Relaxed structures: Cs

In pure Cs, a fraction x of the Cs atoms was replaced by K. Every composition used one cell of 4 atoms, and the atoms and the lattice relaxed.

Cs (Im-3m), relaxed in SCAN (VASP):
{"group": "Im-3m", "cell": {"a": 6.181}, "sites": [["Cs", "2a", 0, 0, 0]]}

Cs (Im-3m), relaxed in WC (SIESTA) (doubtful: the pseudopotential, basis or grid may have caused an error):
{"group": "Im-3m", "cell": {"a": 5.442}, "sites": [["Cs", "2a", 0, 0, 0]]}

Cs3K (Fm-3m), relaxed in r2SCAN (VASP):
{"group": "Fm-3m", "cell": {"a": 11.992}, "sites": [["Cs", "4b", 0, 0, 0.5], ["Cs", "8c", 0.25, 0.25, 0.25], ["K", "4a", 0, 0, 0]]}

Cs3K (Fm-3m), relaxed in PBEsol (VASP):
{"group": "Fm-3m", "cell": {"a": 11.572}, "sites": [["Cs", "4b", 0, 0, 0.5], ["Cs", "8c", 0.25, 0.25, 0.25], ["K", "4a", 0, 0, 0]]}

Cs3K (Fm-3m), relaxed in SCAN (VASP):
{"group": "Fm-3m", "cell": {"a": 11.961}, "sites": [["Cs", "4b", 0, 0, 0.5], ["Cs", "8c", 0.25, 0.25, 0.25], ["K", "4a", 0, 0, 0]]}

Cs3K (Fm-3m), relaxed in WC (SIESTA) (doubtful: the pseudopotential, basis or grid may have caused an error):
{"group": "Fm-3m", "cell": {"a": 10.686}, "sites": [["Cs", "4b", 0, 0, 0.5], ["Cs", "8c", 0.25, 0.25, 0.25], ["K", "4a", 0, 0, 0]]}

CsK (Pm-3m), relaxed in r2SCAN (VASP):
{"group": "Pm-3m", "cell": {"a": 5.81}, "sites": [["Cs", "1a", 0, 0, 0], ["K", "1b", 0.5, 0.5, 0.5]]}

CsK (Pm-3m), relaxed in PBEsol (VASP):
{"group": "Pm-3m", "cell": {"a": 5.609}, "sites": [["Cs", "1a", 0, 0, 0], ["K", "1b", 0.5, 0.5, 0.5]]}

CsK (Pm-3m), relaxed in SCAN (VASP):
{"group": "Pm-3m", "cell": {"a": 5.782}, "sites": [["Cs", "1a", 0, 0, 0], ["K", "1b", 0.5, 0.5, 0.5]]}

CsK (Pm-3m), relaxed in WC (SIESTA) (doubtful: the pseudopotential, basis or grid may have caused an error):
{"group": "Pm-3m", "cell": {"a": 5.257}, "sites": [["Cs", "1a", 0, 0, 0], ["K", "1b", 0.5, 0.5, 0.5]]}

CsK3 (Fm-3m), relaxed in r2SCAN (VASP):
{"group": "Fm-3m", "cell": {"a": 11.131}, "sites": [["Cs", "4b", 0, 0, 0.5], ["K", "4a", 0, 0, 0], ["K", "8c", 0.25, 0.25, 0.25]]}

CsK3 (Fm-3m), relaxed in PBEsol (VASP):
{"group": "Fm-3m", "cell": {"a": 10.818}, "sites": [["Cs", "4b", 0, 0, 0.5], ["K", "4a", 0, 0, 0], ["K", "8c", 0.25, 0.25, 0.25]]}

CsK3 (Fm-3m), relaxed in SCAN (VASP):
{"group": "Fm-3m", "cell": {"a": 11.058}, "sites": [["Cs", "4b", 0, 0, 0.5], ["K", "4a", 0, 0, 0], ["K", "8c", 0.25, 0.25, 0.25]]}

CsK3 (Fm-3m), relaxed in WC (SIESTA) (doubtful: the pseudopotential, basis or grid may have caused an error):
{"group": "Fm-3m", "cell": {"a": 10.282}, "sites": [["Cs", "4b", 0, 0, 0.5], ["K", "4a", 0, 0, 0], ["K", "8c", 0.25, 0.25, 0.25]]}

K (Im-3m), relaxed in r2SCAN (VASP):
{"group": "Im-3m", "cell": {"a": 5.347}, "sites": [["K", "2a", 0, 0, 0]]}
